Relaxed structures: Y3Zn11

One point defect at a time was put into Y3Zn11: Y interstitial; O interstitial. The perfect cell has 28 atoms. Its lattice was held, and the atoms relaxed.

Y3Zn11 (C2/m), relaxed in r2SCAN (VASP):
{"group": "C2/m", "cell": {"a": 13.507, "b": 8.852, "c": 4.322, "beta": 108.66}, "sites": [["Y", "2a", 0, 0, 0], ["Y", "4i", 0.2054, 0.5, 0.7057], ["Zn", "2b", 0, 0.5, 0], ["Zn", "4h", 0, 0.3135, 0.5], ["Zn", "8j", 0.1387, 0.2814, 0.1386], ["Zn", "8j", 0.1579, 0.1392, 0.6573]]}

Y3Zn11 (C2/m), relaxed in PBEsol (VASP):
{"group": "C2/m", "cell": {"a": 13.403, "b": 8.749, "c": 4.3, "beta": 108.71}, "sites": [["Y", "2a", 0, 0, 0], ["Y", "4i", 0.2061, 0.5, 0.7061], ["Zn", "2b", 0, 0.5, 0], ["Zn", "4h", 0, 0.3162, 0.5], ["Zn", "8j", 0.1393, 0.2824, 0.139], ["Zn", "8j", 0.1576, 0.1395, 0.6573]]}

A neutral Y interstitial in Y3Zn11 (C2/m), 28-atom cell, relaxed in r2SCAN (VASP):
29
Lattice="2.1612 4.4259 -6.3984 2.1612 -4.4259 -6.3984 -8.645 0 0" pbc="T T T"
Y 0.693 0.019 -12.726
Zn 2.185 -1.341 -10.542
Zn 2.188 1.345 -10.532
Zn -2.134 1.369 -10.368
Zn -2.133 -1.39 -10.326
Y -4.325 -0.004 -9.069
Y 0.028 0.004 -8.953
Zn 2.207 -1.999 -8.013
Zn 2.214 2.013 -7.988
Zn -2.244 -2.052 -7.894
Zn -2.25 2.06 -7.897
Zn 0 -1.67 -6.398
Zn -4.322 -1.46 -6.398
Zn -2.078 -0.004 -6.385
Zn 2.078 -0.004 -6.412
Zn -4.322 1.369 -6.398
Zn 0 1.677 -6.398
Y -4.322 4.349 -6.398
Zn -6.401 -2.052 -4.903
Zn -6.395 2.06 -4.9
Zn -2.207 -1.999 -4.784
Zn -2.214 2.013 -4.808
Y -0.028 0.004 -3.843
Y -4.32 -0.004 -3.728
Zn -6.512 -1.39 -2.47
Zn -6.511 1.369 -2.428
Zn -2.185 -1.341 -2.255
Zn -2.188 1.345 -2.265
Y -0.693 0.019 -0.071

A neutral O interstitial in Y3Zn11 (C2/m), 28-atom cell, relaxed in r2SCAN (VASP):
29
Lattice="2.1612 4.4259 -6.3984 2.1612 -4.4259 -6.3984 -8.645 0 0" pbc="T T T"
Y -0.03 -0.003 -12.777
Zn -2.163 -1.276 -10.721
Zn 2.161 -1.236 -10.748
Zn 2.161 1.228 -10.746
Zn -2.163 1.271 -10.717
Y -4.328 -0.003 -9.005
Y 0.005 -0.005 -8.995
Zn 2.161 -1.949 -8.176
Zn 2.161 1.939 -8.175
Zn -2.152 -1.937 -8.116
Zn -2.152 1.932 -8.114
Zn 0 -1.709 -6.398
Zn -4.322 -1.514 -6.398
Zn -2.086 -0.005 -6.376
Zn 2.086 -0.005 -6.421
Zn -4.322 1.508 -6.398
Zn 0 1.693 -6.398
O -4.322 4.417 -6.398
Zn -6.493 -1.937 -4.681
Zn -6.493 1.932 -4.683
Zn -2.161 -1.949 -4.621
Zn -2.161 1.939 -4.622
Y -4.317 -0.003 -3.791
Y -0.005 -0.005 -3.802
Zn -6.482 -1.276 -2.075
Zn -2.161 1.228 -2.051
Zn -6.482 1.271 -2.08
Zn -2.161 -1.236 -2.049
Y -8.615 -0.003 -0.02

A neutral O interstitial in Y3Zn11 (C2/m), 28-atom cell, relaxed in PBEsol (VASP):
29
Lattice="2.1501 4.3747 -6.3472 2.1501 -4.3747 -6.3472 -8.6004 0 0" pbc="T T T"
Y -0.022 -0.004 -12.675
Zn 2.151 -1.224 -10.656
Zn 2.15 1.215 -10.657
Zn -2.148 -1.259 -10.625
Zn -2.147 1.253 -10.624
Y -4.305 -0.004 -8.933
Y 0.004 -0.004 -8.922
Zn -2.145 -1.914 -8.057
Zn 2.149 -1.915 -8.111
Zn -2.145 1.906 -8.057
Zn 2.149 1.907 -8.112
Zn 2.079 -0.004 -6.364
Zn 0 -1.672 -6.347
Zn -4.3 -1.511 -6.347
Zn -2.079 -0.004 -6.33
Zn -4.3 1.502 -6.347
Zn 0 1.664 -6.347
O -4.3 4.367 -6.347
Zn -6.455 -1.914 -4.637
Zn -2.149 -1.915 -4.583
Zn -6.455 1.906 -4.637
Zn -2.149 1.907 -4.582
Y -4.295 -0.004 -3.762
Y -0.004 -0.004 -3.773
Zn -6.453 -1.259 -2.069
Zn -6.453 1.253 -2.071
Zn -2.151 -1.224 -2.038
Zn -2.15 1.215 -2.038
Y -8.579 -0.004 -0.019
